Relaxed structures: InNiSb

In InNiSb, every Sb atom was replaced by Sn or Bi. Each began in the structure of InNiSb, and the atoms and the lattice relaxed within its symmetry.

InNiSb (F-43m), relaxed in LDA (ABINIT):
{"group": "F-43m", "cell": {"a": 6.125}, "sites": [["In", "4c", 0.25, 0.25, 0.25], ["Ni", "4a", 0, 0, 0], ["Sb", "4d", 0.25, 0.25, 0.75]]}

InNiSb (F-43m), relaxed in SCAN (VASP):
{"group": "F-43m", "cell": {"a": 6.185}, "sites": [["In", "4c", 0.25, 0.25, 0.25], ["Ni", "4a", 0, 0, 0], ["Sb", "4d", 0.25, 0.25, 0.75]]}

InNiSb (F-43m), relaxed in TM (VASP):
{"group": "F-43m", "cell": {"a": 6.163}, "sites": [["In", "4c", 0.25, 0.25, 0.25], ["Ni", "4a", 0, 0, 0], ["Sb", "4d", 0.25, 0.25, 0.75]]}

InNiSb (F-43m), relaxed in BLYP (SIESTA):
{"group": "F-43m", "cell": {"a": 6.416}, "sites": [["In", "4c", 0.25, 0.25, 0.25], ["Ni", "4a", 0, 0, 0], ["Sb", "4d", 0.25, 0.25, 0.75]]}

InNiSn (F-43m), relaxed in BLYP (SIESTA):
{"group": "F-43m", "cell": {"a": 6.388}, "sites": [["In", "4c", 0.25, 0.25, 0.25], ["Ni", "4a", 0, 0, 0], ["Sn", "4d", 0.25, 0.25, 0.75]]}

InNiBi (F-43m), relaxed in LDA (ABINIT):
{"group": "F-43m", "cell": {"a": 6.276}, "sites": [["Bi", "4d", 0.25, 0.25, 0.75], ["In", "4c", 0.25, 0.25, 0.25], ["Ni", "4a", 0, 0, 0]]}

InNiBi (F-43m), relaxed in SCAN (VASP):
{"group": "F-43m", "cell": {"a": 6.353}, "sites": [["Bi", "4d", 0.25, 0.25, 0.75], ["In", "4c", 0.25, 0.25, 0.25], ["Ni", "4a", 0, 0, 0]]}

InNiBi (F-43m), relaxed in TM (VASP):
{"group": "F-43m", "cell": {"a": 6.33}, "sites": [["Bi", "4d", 0.25, 0.25, 0.75], ["In", "4c", 0.25, 0.25, 0.25], ["Ni", "4a", 0, 0, 0]]}

InNiBi (F-43m), relaxed in BLYP (SIESTA):
{"group": "F-43m", "cell": {"a": 6.576}, "sites": [["Bi", "4d", 0.25, 0.25, 0.75], ["In", "4c", 0.25, 0.25, 0.25], ["Ni", "4a", 0, 0, 0]]}

InNiBi (F-43m), held on the lattice of InNiSb, spin-polarized, relaxed in r2SCAN (VASP):
{"group": "F-43m", "cell": {"a": 6.223}, "sites": [["Bi", "4d", 0.25, 0.25, 0.75], ["In", "4c", 0.25, 0.25, 0.25], ["Ni", "4a", 0, 0, 0]]}

InNiBi (F-43m), held on the lattice of InNiSb, spin-polarized, relaxed in PBEsol (VASP):
{"group": "F-43m", "cell": {"a": 6.188}, "sites": [["Bi", "4d", 0.25, 0.25, 0.75], ["In", "4c", 0.25, 0.25, 0.25], ["Ni", "4a", 0, 0, 0]]}

InNiBi (F-43m), held on the lattice of InNiSb, spin-polarized, relaxed in LDA (ABINIT):
{"group": "F-43m", "cell": {"a": 6.125}, "sites": [["Bi", "4d", 0.25, 0.25, 0.75], ["In", "4c", 0.25, 0.25, 0.25], ["Ni", "4a", 0, 0, 0]]}

InNiBi (F-43m), held on the lattice of InNiSb, spin-polarized, relaxed in TM (VASP):
{"group": "F-43m", "cell": {"a": 6.162}, "sites": [["Bi", "4d", 0.25, 0.25, 0.75], ["In", "4c", 0.25, 0.25, 0.25], ["Ni", "4a", 0, 0, 0]]}

InNiBi (F-43m), held on the lattice of InNiSb, spin-polarized, relaxed in BLYP (SIESTA):
{"group": "F-43m", "cell": {"a": 6.416}, "sites": [["Bi", "4d", 0.25, 0.25, 0.75], ["In", "4c", 0.25, 0.25, 0.25], ["Ni", "4a", 0, 0, 0]]}
